Relaxed structures: TaIrPtNi

In TaIrPtNi, every Ir atom was replaced by Zn, Ag or Au. Each began in the structure of TaIrPtNi, and the atoms and the lattice relaxed within its symmetry.

TaIrPtNi (I-4m2), relaxed in PBEsol:
{"group": "I-4m2", "cell": {"a": 3.867, "c": 7.568}, "sites": [["Ir", "2d", 0, 0.5, 0.75], ["Ni", "2b", 0, 0, 0.5], ["Pt", "2c", 0, 0.5, 0.25], ["Ta", "2a", 0, 0, 0]]}

TaIrPtNi (I-4m2), relaxed in r2SCAN+rVV10:
{"group": "I-4m2", "cell": {"a": 3.878, "c": 7.551}, "sites": [["Ir", "2d", 0, 0.5, 0.75], ["Ni", "2b", 0, 0, 0.5], ["Pt", "2c", 0, 0.5, 0.25], ["Ta", "2a", 0, 0, 0]]}

TaZnPtNi (I-4m2), relaxed in PBEsol:
{"group": "I-4m2", "cell": {"a": 3.778, "c": 7.835}, "sites": [["Ni", "2b", 0, 0, 0.5], ["Pt", "2c", 0, 0.5, 0.25], ["Ta", "2a", 0, 0, 0], ["Zn", "2d", 0, 0.5, 0.75]]}

TaAgPtNi (I-4m2), relaxed in PBEsol:
{"group": "I-4m2", "cell": {"a": 3.8, "c": 8.088}, "sites": [["Ag", "2d", 0, 0.5, 0.75], ["Ni", "2b", 0, 0, 0.5], ["Pt", "2c", 0, 0.5, 0.25], ["Ta", "2a", 0, 0, 0]]}

TaAuPtNi (I-4m2), relaxed in PBEsol:
{"group": "I-4m2", "cell": {"a": 3.826, "c": 8.038}, "sites": [["Au", "2d", 0, 0.5, 0.75], ["Ni", "2b", 0, 0, 0.5], ["Pt", "2c", 0, 0.5, 0.25], ["Ta", "2a", 0, 0, 0]]}

TaAuPtNi (I-4m2), relaxed in r2SCAN+rVV10:
{"group": "I-4m2", "cell": {"a": 3.83, "c": 8.053}, "sites": [["Au", "2d", 0, 0.5, 0.75], ["Ni", "2b", 0, 0, 0.5], ["Pt", "2c", 0, 0.5, 0.25], ["Ta", "2a", 0, 0, 0]]}

TaAuPtNi (I-4m2), held on the lattice of TaIrPtNi, spin-polarized, relaxed in r2SCAN:
{"group": "I-4m2", "cell": {"a": 3.89, "c": 7.571}, "sites": [["Au", "2d", 0, 0.5, 0.75], ["Ni", "2b", 0, 0, 0.5], ["Pt", "2c", 0, 0.5, 0.25], ["Ta", "2a", 0, 0, 0]]}

TaAuPtNi (I-4m2), held on the lattice of TaIrPtNi, spin-polarized, relaxed in PBEsol:
{"group": "I-4m2", "cell": {"a": 3.867, "c": 7.568}, "sites": [["Au", "2d", 0, 0.5, 0.75], ["Ni", "2b", 0, 0, 0.5], ["Pt", "2c", 0, 0.5, 0.25], ["Ta", "2a", 0, 0, 0]]}
